Relaxed structures: Mg2Cd2SeTe3

One point defect at a time was put into Mg2Cd2SeTe3: Se vacancy; Se-on-Te antisite (next to 2 Cd and 4 Mg); Cd-on-Mg antisite. The perfect cell has 32 atoms. Its lattice was held, and the atoms relaxed.

A neutral Se vacancy in Mg2Cd2SeTe3 (Pmmm), 32-atom cell, relaxed in r2SCAN:
{"group": "Fmmm", "cell": {"a": 11.914, "b": 16.638, "c": 16.826}, "sites": [["Cd", "8d", 0.25, 0, 0.25], ["Cd", "8e", 0.25, 0.25, 0], ["Cd", "8f", 0.25, 0.25, 0.25], ["Cd", "8g", 0.2362, 0, 0.5], ["Mg", "16m", 0, 0.1228, 0.3839], ["Mg", "16m", 0, 0.1409, 0.1255], ["Se", "4b", 0, 0, 0.5], ["Se", "8h", 0, 0.2492, 0.5], ["Te", "8c", 0, 0.25, 0.25], ["Te", "8i", 0, 0, 0.2483], ["Te", "32p", 0.2441, 0.1239, 0.1217]]}

A neutral Se vacancy in Mg2Cd2SeTe3 (Pmmm), 32-atom cell, relaxed in PBEsol:
{"group": "Fmmm", "cell": {"a": 11.84, "b": 16.406, "c": 16.653}, "sites": [["Cd", "8d", 0.25, 0, 0.25], ["Cd", "8e", 0.25, 0.25, 0], ["Cd", "8f", 0.25, 0.25, 0.25], ["Cd", "8g", 0.2353, 0, 0.5], ["Mg", "16m", 0, 0.1244, 0.3841], ["Mg", "16m", 0, 0.1376, 0.1249], ["Se", "4b", 0, 0, 0.5], ["Se", "8h", 0, 0.248, 0], ["Te", "8c", 0, 0.25, 0.25], ["Te", "8i", 0, 0, 0.2451], ["Te", "32p", 0.2463, 0.124, 0.1222]]}

A neutral Se-on-Te antisite (next to 2 Cd and 4 Mg) in Mg2Cd2SeTe3 (Pmmm), 32-atom cell, relaxed in r2SCAN:
32
Lattice="-8.3188 5.9568 0 8.3188 5.9568 0 0 -5.9568 -8.4129" pbc="T T T"
Cd -2.139 -3.035 -8.402
Cd 2.022 -2.862 -8.402
Se -6.19 -0.075 -8.402
Te -2.117 -0.146 -8.402
Te 6.31 0.052 -8.402
Te 2.065 0.163 -8.402
Cd -2.106 2.907 -8.402
Cd 2.076 3.121 -8.402
Mg 0.263 5.948 -6.405
Te -4.208 2.985 -6.348
Te -0.097 2.983 -6.259
Te 0.033 -2.998 -6.249
Mg -4.164 0 -6.155
Te 4.109 2.948 -6.2
Mg -0.034 0.002 -6.068
Mg 4.159 -0.008 -6.078
Se -2.194 0.051 -4.269
Se 2.025 5.91 -4.26
Cd -6.273 2.799 -4.193
Cd 2.046 2.799 -4.198
Cd -2.119 3.222 -4.193
Cd 6.199 3.222 -4.198
Se 2.025 -0.047 -4.131
Se -2.194 6.008 -4.122
Mg 4.159 5.949 -2.313
Mg -0.034 5.959 -2.323
Te -4.209 2.948 -2.191
Mg -4.164 5.957 -2.236
Te 0.033 2.959 -2.141
Te -0.097 8.94 -2.132
Mg 0.263 -0.009 -1.986
Te 4.111 2.985 -2.043

A neutral Se-on-Te antisite (next to 2 Cd and 4 Mg) in Mg2Cd2SeTe3 (Pmmm), 32-atom cell, relaxed in PBEsol:
32
Lattice="-8.2032 5.9199 0 8.2032 5.9199 0 0 -5.9199 -8.3266" pbc="T T T"
Cd -2.084 -3.077 -8.316
Cd 2.028 -2.84 -8.316
Te -2.091 -0.089 -8.316
Te 6.169 -0.087 -8.316
Se -6.157 0.016 -8.316
Te 2.037 0.17 -8.316
Cd -2.059 2.841 -8.316
Cd 2.034 3.189 -8.316
Te 0.004 -2.969 -6.224
Te -4.148 2.957 -6.227
Te -0.033 2.956 -6.179
Te 4.092 2.951 -6.18
Mg 0.114 5.919 -6.214
Mg -4.169 0.002 -6.145
Mg -0.022 -0.004 -6.032
Mg 4.096 -0.003 -6.033
Se -2.08 0.098 -4.164
Cd -6.172 2.694 -4.152
Cd 2.031 2.694 -4.153
Cd -2.071 3.265 -4.154
Cd 6.132 3.265 -4.151
Se 2.031 5.83 -4.198
Se 2.031 -0.09 -4.107
Se -2.08 6.018 -4.141
Mg -0.022 5.916 -2.273
Mg 4.096 5.917 -2.271
Mg -4.169 5.922 -2.16
Mg 0.114 -0.001 -2.091
Te -4.111 2.951 -2.125
Te 0.004 2.95 -2.081
Te 4.055 2.957 -2.077
Te -0.033 8.876 -2.125

A neutral Cd-on-Mg antisite in Mg2Cd2SeTe3 (Pmmm), 32-atom cell, relaxed in r2SCAN:
{"group": "Fmm2", "cell": {"a": 11.914, "b": 16.638, "c": 16.826}, "sites": [["Cd", "4a", 0, 0, 0.3714], ["Cd", "16e", 0.2492, 0.1253, 0.2495], ["Cd", "16e", 0.2495, 0.125, 0.9997], ["Mg", "4a", 0, 0, 0.1369], ["Mg", "4a", 0, 0, 0.6368], ["Mg", "4a", 0, 0, 0.864], ["Mg", "8c", 0, 0.2487, 0.8631], ["Mg", "8c", 0, 0.2499, 0.1369], ["Se", "8c", 0, 0.1235, 0.7503], ["Se", "8c", 0, 0.1287, 0.2475], ["Te", "8b", 0.25, 0.25, 0.1265], ["Te", "8b", 0.25, 0.25, 0.3722], ["Te", "8c", 0, 0.1242, 0.998], ["Te", "8c", 0, 0.1273, 0.5029], ["Te", "8d", 0.2484, 0, 0.3723], ["Te", "8d", 0.2488, 0, 0.1274]]}

A neutral Cd-on-Mg antisite in Mg2Cd2SeTe3 (Pmmm), 32-atom cell, relaxed in PBEsol:
{"group": "Fmm2", "cell": {"a": 11.84, "b": 16.406, "c": 16.653}, "sites": [["Cd", "4a", 0, 0, 0.3701], ["Cd", "16e", 0.2494, 0.1254, 0.2495], ["Cd", "16e", 0.2497, 0.1248, 0.9997], ["Mg", "4a", 0, 0, 0.1369], ["Mg", "4a", 0, 0, 0.6364], ["Mg", "4a", 0, 0, 0.864], ["Mg", "8c", 0, 0.2492, 0.8635], ["Mg", "8c", 0, 0.2499, 0.1366], ["Se", "8c", 0, 0.1239, 0.7504], ["Se", "8c", 0, 0.1276, 0.2481], ["Te", "8b", 0.25, 0.25, 0.1261], ["Te", "8b", 0.25, 0.25, 0.3725], ["Te", "8c", 0, 0.1241, 0.9986], ["Te", "8c", 0, 0.1271, 0.5022], ["Te", "8d", 0.2481, 0, 0.3726], ["Te", "8d", 0.2495, 0, 0.1272]]}
